Relaxed structures: Sn8Ge7Si

One point defect at a time was put into Sn8Ge7Si: Si-on-Ge antisite (site 6 of 7); Sn vacancy (site 4 of 8); Sn interstitial. The perfect cell has 48 atoms. Its lattice was held, and the atoms relaxed.

A neutral Si-on-Ge antisite (site 6 of 7) in Sn8Ge7Si (P3m1), 48-atom cell, relaxed in r2SCAN:
{"group": "P31m", "cell": {"a": 7.473, "c": 28.497}, "sites": [["Ge", "1a", 0, 0, 0.4103], ["Ge", "1a", 0, 0, 0.9227], ["Ge", "2b", "1/3", "2/3", 0.3246], ["Ge", "2b", "1/3", "2/3", 0.412], ["Ge", "2b", "1/3", "2/3", 0.9227], ["Ge", "3c", 0, 0.3334, 0.6755], ["Ge", "3c", 0, 0.6668, 0.9484], ["Ge", "3c", 0, 0.6674, 0.2127], ["Ge", "3c", 0, 0.6728, 0.2991], ["Si", "1a", 0, 0, 0.3245], ["Si", "3c", 0, 0.6667, 0.7985], ["Sn", "1a", 0, 0, 0.8282], ["Sn", "2b", "1/3", "2/3", 0.8283], ["Sn", "3c", 0, 0.3337, 0.1813], ["Sn", "3c", 0, 0.3337, 0.0816], ["Sn", "3c", 0, 0.3339, 0.5825], ["Sn", "3c", 0, 0.6667, 0.707], ["Sn", "3c", 0, 0.667, 0.0412], ["Sn", "3c", 0, 0.6674, 0.5421], ["Sn", "3c", 0, 0.6676, 0.4432]]}

A neutral Si-on-Ge antisite (site 6 of 7) in Sn8Ge7Si (P3m1), 48-atom cell, relaxed in PBEsol:
{"group": "P31m", "cell": {"a": 7.442, "c": 28.465}, "sites": [["Ge", "1a", 0, 0, 0.0773], ["Ge", "1a", 0, 0, 0.59], ["Ge", "2b", "1/3", "2/3", 0.0772], ["Ge", "2b", "1/3", "2/3", 0.5882], ["Ge", "2b", "1/3", "2/3", 0.6758], ["Ge", "3c", 0, 0.3335, 0.3242], ["Ge", "3c", 0, 0.6669, 0.0522], ["Ge", "3c", 0, 0.6675, 0.7871], ["Ge", "3c", 0, 0.6731, 0.7006], ["Si", "1a", 0, 0, 0.6758], ["Si", "3c", 0, 0.6667, 0.2013], ["Sn", "1a", 0, 0, 0.1716], ["Sn", "2b", "1/3", "2/3", 0.1716], ["Sn", "3c", 0, 0.3338, 0.8187], ["Sn", "3c", 0, 0.3338, 0.9181], ["Sn", "3c", 0, 0.3341, 0.4171], ["Sn", "3c", 0, 0.6667, 0.2925], ["Sn", "3c", 0, 0.6671, 0.9595], ["Sn", "3c", 0, 0.6676, 0.4583], ["Sn", "3c", 0, 0.6676, 0.557]]}

A neutral Sn vacancy (site 4 of 8) in Sn8Ge7Si (P3m1), 48-atom cell, relaxed in r2SCAN:
{"group": "P31m", "cell": {"a": 7.473, "c": 28.497}, "sites": [["Ge", "1a", 0, 0, 0.6577], ["Ge", "2b", "1/3", "2/3", 0.6742], ["Ge", "3c", 0, 0.3327, 0.301], ["Ge", "3c", 0, 0.3331, 0.2142], ["Ge", "3c", 0, 0.3332, 0.9466], ["Ge", "3c", 0, 0.6652, 0.3275], ["Ge", "3c", 0, 0.6661, 0.9203], ["Ge", "3c", 0, 0.6672, 0.4154], ["Si", "3c", 0, 0.332, 0.795], ["Sn", "1a", 0, 0, 0.0819], ["Sn", "1a", 0, 0, 0.182], ["Sn", "2b", "1/3", "2/3", 0.0819], ["Sn", "2b", "1/3", "2/3", 0.1822], ["Sn", "2b", "1/3", "2/3", 0.5807], ["Sn", "3c", 0, 0.2552, 0.5491], ["Sn", "3c", 0, 0.3187, 0.7026], ["Sn", "3c", 0, 0.3317, 0.449], ["Sn", "3c", 0, 0.3333, 0.0399], ["Sn", "3c", 0, 0.6661, 0.825]]}

A neutral Sn vacancy (site 4 of 8) in Sn8Ge7Si (P3m1), 48-atom cell, relaxed in PBEsol:
{"group": "P31m", "cell": {"a": 7.442, "c": 28.465}, "sites": [["Ge", "1a", 0, 0, 0.3467], ["Ge", "2b", "1/3", "2/3", 0.3264], ["Ge", "3c", 0, 0.3325, 0.698], ["Ge", "3c", 0, 0.333, 0.7851], ["Ge", "3c", 0, 0.3331, 0.0542], ["Ge", "3c", 0, 0.6651, 0.6716], ["Ge", "3c", 0, 0.666, 0.0805], ["Ge", "3c", 0, 0.6676, 0.5834], ["Si", "3c", 0, 0.3315, 0.2061], ["Sn", "1a", 0, 0, 0.8177], ["Sn", "1a", 0, 0, 0.9179], ["Sn", "2b", "1/3", "2/3", 0.4198], ["Sn", "2b", "1/3", "2/3", 0.8175], ["Sn", "2b", "1/3", "2/3", 0.9178], ["Sn", "3c", 0, 0.251, 0.4493], ["Sn", "3c", 0, 0.3153, 0.2984], ["Sn", "3c", 0, 0.3322, 0.5493], ["Sn", "3c", 0, 0.3332, 0.9608], ["Sn", "3c", 0, 0.6657, 0.1759]]}

A neutral Sn interstitial in Sn8Ge7Si (P3m1), 48-atom cell, relaxed in r2SCAN:
49
Lattice="6.4722 -3.7367 0 0 -7.4734 0 0 0 -28.497" pbc="T T T"
Ge 6.289 -3.631 -26.982
Ge 4.277 -7.372 -26.862
Ge 2.051 -3.753 -26.862
Ge 2.062 -1.19 -26.349
Ge 6.36 -8.681 -26.12
Ge 4.226 -4.904 -26.12
Sn 2.074 -1.197 -23.616
Sn 6.386 -8.671 -23.471
Sn 4.231 -4.931 -23.471
Si 4.214 -7.436 -22.695
Si 2.075 -3.668 -22.695
Si 6.412 -3.701 -22.694
Sn 4.249 -7.451 -20.109
Sn 2.106 -3.69 -20.109
Sn 6.435 -3.715 -20.11
Ge 2.108 -6.189 -19.231
Ge 6.414 -6.204 -19.231
Ge 4.277 -2.469 -19.229
Sn 2.15 -6.22 -16.604
Sn 6.462 -6.224 -16.604
Sn 4.313 -2.49 -16.6
Sn 4.309 -7.472 -15.464
Sn 2.153 -3.732 -15.464
Sn 0.001 0 -15.458
Sn 4.362 -7.499 -12.668
Sn 2.203 -3.766 -12.669
Sn 0.054 -0.032 -12.66
Ge 0.047 -5.013 -11.787
Ge 4.364 -5.008 -11.787
Ge 2.218 -1.281 -11.777
Ge 0.06 -5.027 -9.307
Ge 4.383 -5.012 -9.307
Ge 2.236 -1.292 -9.294
Ge 4.393 -7.493 -8.571
Ge 2.213 -3.795 -8.571
Ge 0.09 -0.052 -8.6
Ge 0.141 -0.083 -6.167
Ge 4.433 -7.478 -6.116
Ge 2.22 -3.838 -6.116
Sn 4.423 -2.554 -5.397
Sn 2.271 -6.319 -5.128
Sn 0.135 -2.546 -5.127
Sn 5.894 -9.001 -2.978
Sn 4.269 -4.342 -2.979
Sn 1.897 -6.816 -2.245
Sn 0.379 -1.971 -2.244
Sn 4.5 -7.248 -1.039
Sn 2.055 -4.009 -1.039
Sn 4.773 -2.757 -0.535

A neutral Sn interstitial in Sn8Ge7Si (P3m1), 48-atom cell, relaxed in PBEsol:
49
Lattice="6.4446 -3.7208 0 0 -7.4416 0 0 0 -28.4653" pbc="T T T"
Ge 6.409 -3.703 -27.03
Ge 4.36 -7.424 -26.851
Ge 2.163 -3.788 -26.851
Ge 2.166 -1.253 -26.344
Ge 0.002 -5.005 -26.152
Ge 4.333 -4.944 -26.152
Sn 2.131 -1.232 -23.622
Sn 6.422 -8.679 -23.495
Sn 4.281 -4.946 -23.495
Si 4.261 -7.44 -22.711
Si 2.128 -3.694 -22.711
Si 0.003 -0.004 -22.7
Sn 4.274 -7.446 -20.126
Sn 2.139 -3.703 -20.126
Sn 0.004 -0.004 -20.118
Ge 2.141 -6.187 -19.232
Ge 6.427 -6.205 -19.233
Ge 4.297 -2.483 -19.229
Sn 2.152 -6.2 -16.605
Sn 0 -2.486 -16.605
Sn 4.306 -2.487 -16.599
Sn 4.297 -7.445 -15.434
Sn 2.151 -3.721 -15.434
Sn 0.011 -0.007 -15.43
Sn 0.026 -7.455 -12.632
Sn 4.312 -7.446 -12.639
Sn 2.16 -3.731 -12.639
Ge 2.178 -8.698 -11.736
Ge 0.01 -4.973 -11.749
Ge 4.313 -4.962 -11.749
Ge 0.004 -4.977 -9.263
Ge 4.313 -4.954 -9.263
Ge 2.177 -8.697 -9.247
Ge 0.038 -7.462 -8.551
Ge 4.318 -7.421 -8.532
Ge 2.143 -3.747 -8.532
Ge 0.068 -7.479 -6.105
Ge 4.331 -7.372 -6.069
Ge 2.107 -3.781 -6.069
Sn 4.309 -9.927 -5.404
Sn 2.177 -6.236 -5.025
Sn 0.046 -2.485 -5.021
Sn 5.813 -8.879 -3.036
Sn 4.153 -4.312 -3.038
Sn 1.789 -6.755 -2.131
Sn 0.3 -1.886 -2.124
Sn 4.443 -7.187 -1.054
Sn 2.002 -3.973 -1.055
Sn 4.802 -2.772 -0.546
